Relaxed structures: InGaAl3As5

In InGaAl3As5, every In atom was replaced by B, Sc or Tl. Each began in the structure of InGaAl3As5, and the atoms and the lattice relaxed within its symmetry.

InGaAl3As5 (Imm2), relaxed in r2SCAN+rVV10 (our DFT code):
{"group": "Imm2", "cell": {"a": 4.06, "b": 4.06, "c": 28.72}, "sites": [["Al", "2a", 0, 0, 0.2043], ["Al", "2a", 0, 0, 0.8016], ["Al", "2a", 0, 0, 0.9956], ["As", "2b", 0, 0.5, 0.0434], ["As", "2b", 0, 0.5, 0.253], ["As", "2b", 0, 0.5, 0.4472], ["As", "2b", 0, 0.5, 0.6565], ["As", "2b", 0, 0.5, 0.8499], ["Ga", "2a", 0, 0, 0.3986], ["In", "2a", 0, 0, 0.5999]]}

InGaAl3As5 (Imm2), relaxed in LDA (CP2K):
{"group": "Imm2", "cell": {"a": 4.04, "b": 4.04, "c": 28.519}, "sites": [["Al", "2a", 0, 0, 0.2042], ["Al", "2a", 0, 0, 0.8015], ["Al", "2a", 0, 0, 0.9957], ["As", "2b", 0, 0.5, 0.0434], ["As", "2b", 0, 0.5, 0.2529], ["As", "2b", 0, 0.5, 0.4474], ["As", "2b", 0, 0.5, 0.6565], ["As", "2b", 0, 0.5, 0.8498], ["Ga", "2a", 0, 0, 0.3986], ["In", "2a", 0, 0, 0.6]]}

BGaAl3As5 (Imm2), relaxed in r2SCAN (our DFT code):
{"group": "Imm2", "cell": {"a": 3.871, "b": 3.872, "c": 27.967}, "sites": [["Al", "2b", 0, 0.5, 0.2021], ["Al", "2b", 0, 0.5, 0.8068], ["Al", "2b", 0, 0.5, 0.9934], ["As", "2a", 0, 0, 0.0455], ["As", "2a", 0, 0, 0.2545], ["As", "2a", 0, 0, 0.4404], ["As", "2a", 0, 0, 0.6499], ["As", "2a", 0, 0, 0.8597], ["B", "2b", 0, 0.5, 0.4001], ["Ga", "2b", 0, 0.5, 0.5977]]}

BGaAl3As5 (Imm2), relaxed in r2SCAN+rVV10 (our DFT code):
{"group": "Imm2", "cell": {"a": 3.86, "b": 3.861, "c": 27.909}, "sites": [["Al", "2b", 0, 0.5, 0.2021], ["Al", "2b", 0, 0.5, 0.8068], ["Al", "2b", 0, 0.5, 0.9934], ["As", "2a", 0, 0, 0.0455], ["As", "2a", 0, 0, 0.2545], ["As", "2a", 0, 0, 0.4403], ["As", "2a", 0, 0, 0.6498], ["As", "2a", 0, 0, 0.8598], ["B", "2b", 0, 0.5, 0.4001], ["Ga", "2b", 0, 0.5, 0.5977]]}

BGaAl3As5 (Imm2), relaxed in LDA (CP2K):
{"group": "Imm2", "cell": {"a": 3.835, "b": 3.835, "c": 27.708}, "sites": [["Al", "2b", 0, 0.5, 0.2022], ["Al", "2b", 0, 0.5, 0.8072], ["Al", "2b", 0, 0.5, 0.993], ["As", "2a", 0, 0, 0.0452], ["As", "2a", 0, 0, 0.2548], ["As", "2a", 0, 0, 0.4399], ["As", "2a", 0, 0, 0.6499], ["As", "2a", 0, 0, 0.8602], ["B", "2b", 0, 0.5, 0.4001], ["Ga", "2b", 0, 0.5, 0.5975]]}

ScGaAl3As5 (Imm2), relaxed in PBEsol (our DFT code):
{"group": "Imm2", "cell": {"a": 4.039, "b": 4.039, "c": 29.115}, "sites": [["Al", "2b", 0, 0.5, 0.005], ["Al", "2b", 0, 0.5, 0.1982], ["Al", "2b", 0, 0.5, 0.7951], ["As", "2a", 0, 0, 0.0534], ["As", "2a", 0, 0, 0.2465], ["As", "2a", 0, 0, 0.4566], ["As", "2a", 0, 0, 0.65], ["As", "2a", 0, 0, 0.8435], ["Ga", "2b", 0, 0.5, 0.6017], ["Sc", "2b", 0, 0.5, 0.4001]]}

ScGaAl3As5 (Imm2), relaxed in r2SCAN+rVV10 (our DFT code):
{"group": "Imm2", "cell": {"a": 4.038, "b": 4.038, "c": 29.095}, "sites": [["Al", "2a", 0, 0, 0.0053], ["Al", "2a", 0, 0, 0.1981], ["Al", "2a", 0, 0, 0.7948], ["As", "2b", 0, 0.5, 0.0536], ["As", "2b", 0, 0.5, 0.2463], ["As", "2b", 0, 0.5, 0.4571], ["As", "2b", 0, 0.5, 0.65], ["As", "2b", 0, 0.5, 0.843], ["Ga", "2a", 0, 0, 0.6018], ["Sc", "2a", 0, 0, 0.4001]]}

ScGaAl3As5 (Imm2), relaxed in LDA (CP2K):
{"group": "Imm2", "cell": {"a": 4.009, "b": 4.009, "c": 28.888}, "sites": [["Al", "2b", 0, 0.5, 0.0049], ["Al", "2b", 0, 0.5, 0.1982], ["Al", "2b", 0, 0.5, 0.7952], ["As", "2a", 0, 0, 0.0532], ["As", "2a", 0, 0, 0.2465], ["As", "2a", 0, 0, 0.4565], ["As", "2a", 0, 0, 0.6501], ["As", "2a", 0, 0, 0.8437], ["Ga", "2b", 0, 0.5, 0.6017], ["Sc", "2b", 0, 0.5, 0.4001]]}

TlGaAl3As5 (Imm2), relaxed in PBEsol (our DFT code):
{"group": "Imm2", "cell": {"a": 4.084, "b": 4.085, "c": 28.899}, "sites": [["Al", "2b", 0, 0.5, 0.2056], ["Al", "2b", 0, 0.5, 0.802], ["Al", "2b", 0, 0.5, 0.9944], ["As", "2a", 0, 0, 0.0415], ["As", "2a", 0, 0, 0.2538], ["As", "2a", 0, 0, 0.4463], ["As", "2a", 0, 0, 0.6584], ["As", "2a", 0, 0, 0.8499], ["Ga", "2b", 0, 0.5, 0.3981], ["Tl", "2b", 0, 0.5, 0.6]]}

TlGaAl3As5 (Imm2), relaxed in r2SCAN+rVV10 (our DFT code):
{"group": "Imm2", "cell": {"a": 4.074, "b": 4.074, "c": 28.896}, "sites": [["Al", "2a", 0, 0, 0.2056], ["Al", "2a", 0, 0, 0.802], ["Al", "2a", 0, 0, 0.9943], ["As", "2b", 0, 0.5, 0.0413], ["As", "2b", 0, 0.5, 0.2539], ["As", "2b", 0, 0.5, 0.4463], ["As", "2b", 0, 0.5, 0.6586], ["As", "2b", 0, 0.5, 0.8499], ["Ga", "2a", 0, 0, 0.3981], ["Tl", "2a", 0, 0, 0.6]]}

TlGaAl3As5 (Imm2), relaxed in LDA (CP2K):
{"group": "Imm2", "cell": {"a": 4.055, "b": 4.056, "c": 28.684}, "sites": [["Al", "2a", 0, 0, 0.2055], ["Al", "2a", 0, 0, 0.802], ["Al", "2a", 0, 0, 0.9944], ["As", "2b", 0, 0.5, 0.0413], ["As", "2b", 0, 0.5, 0.2538], ["As", "2b", 0, 0.5, 0.4465], ["As", "2b", 0, 0.5, 0.6586], ["As", "2b", 0, 0.5, 0.8498], ["Ga", "2a", 0, 0, 0.3981], ["Tl", "2a", 0, 0, 0.6]]}
